Relaxed structures: Te3MoO12

Biaxial strain was applied to Te3MoO12 in the (0001) plane. Positive strain is tensile. Indices refer to the conventional cell of the ordered crystal (R-3). The atoms and the rest of the lattice relaxed, so that the only stress is the imposed one.

Te3MoO12 (R-3), -0.5% biaxial strain in the (0001) plane, relaxed in PBE (VASP):
{"group": "R-3", "cell": {"a": 10.435, "c": 6.449}, "sites": [["Mo", "3b", 0, 0, 0.5], ["O", "18f", 0.0352, 0.164, 0.6695], ["O", "18f", 0.039, 0.2646, 0.0767], ["Te", "9d", 0, 0.5, 0.5]]}

Te3MoO12 (R-3), +0.5% biaxial strain in the (0001) plane, relaxed in PBE (VASP):
{"group": "R-3", "cell": {"a": 10.539, "c": 6.403}, "sites": [["Mo", "3b", 0, 0, 0.5], ["O", "18f", 0.0373, 0.1639, 0.6698], ["O", "18f", 0.0378, 0.2647, 0.076], ["Te", "9d", 0, 0.5, 0.5]]}

Te3MoO12 (R-3), +1% biaxial strain in the (0001) plane, relaxed in PBE (VASP):
{"group": "R-3", "cell": {"a": 10.592, "c": 6.38}, "sites": [["Mo", "3b", 0, 0, 0.5], ["O", "18f", 0.0373, 0.2648, 0.0756], ["O", "18f", 0.0383, 0.1638, 0.67], ["Te", "9d", 0, 0.5, 0.5]]}

Te3MoO12 (R-3), +1% biaxial strain in the (0001) plane, other dimensions held, relaxed in PBE (VASP):
{"group": "R-3", "cell": {"a": 10.592, "c": 6.426}, "sites": [["Mo", "3b", 0, 0, 0.5], ["O", "18f", 0.0368, 0.2645, 0.074], ["O", "18f", 0.0392, 0.164, 0.6695], ["Te", "9d", 0, 0.5, 0.5]]}
